WAlRu2N4 (P3m1)

WAlRu2N4 was derived from WMoRu2N4 (P3m1; itself made from MoN by substitution) by replacing Mo by Al.

How was it computed?
VASP relaxed the cell in r2SCAN, with PBE PAW potentials (N, Al, Ru_pv, W_sv), a 520 eV cutoff, Gaussian smearing of 0.1 eV. A copy was also relaxed with the machine-learned potential SevenNet-l3i5.

Computing times, on virtual CPUs of a shared Intel Xeon server
Method | k-points | One run
r2SCAN (VASP) | 14×14×3 | 3.7 min on 1 CPU
r2SCAN+rVV10 (VASP) | 14×14×3 | 3.7 min on 1 CPU
SevenNet-l3i5 | n/a | under 1 s on 1 CPU
One run is the wall time to compute the 8-atom cell from scratch, at fixed geometry with those k-points, plus any analysis of its bands, orbitals and charges, which differs between methods.

A machine-learned potential finds that this structure, once disturbed, distorts and gains at least 235 meV per atom. In a related crystal, the density of states at E_F still moved on a denser k-mesh. The density of states is a broadened average over interpolated bands, and can be 20% or more from the value at the Fermi level itself.

Where are the atoms?
The crystal is trigonal (P3m1). Its primitive cell in JSON:
{"lattice_angstrom": [[2.8741, 0.0, 0.0], [-1.437, 2.489, 0.0], [0.0, 0.0, 11.0612]], "species": ["N", "N", "N", "N", "Al", "Ru", "Ru", "W"], "fractional": [[0.3333, 0.6667, 0.3772], [0.6667, 0.3333, 0.5876], [0.6667, 0.3333, 0.8772], [0.3333, 0.6667, 0.1427], [0.0, 0.0, 0.5106], [0.0, 0.0, 0.7563], [0.0, 0.0, 0.9914], [0.0, 0.0, 0.2572]]}

What does the calculation predict?
Property | Method and value
Formation energy (eV/atom) | r2SCAN gives −0.112, SevenNet-l3i5 gives −0.035
Volume per atom (Å³) | r2SCAN gives 9.89, SevenNet-l3i5 gives 10.02
Density of states at E_F (states/eV per atom) | r2SCAN gives 0.77

It has no band gap in r2SCAN, and the states at the Fermi level are mainly Ru d.

What is known of its stability?
At 0 K, SevenNet-l3i5 finds it unstable, with imaginary vibration at the zone centre (down to 324i cm⁻¹).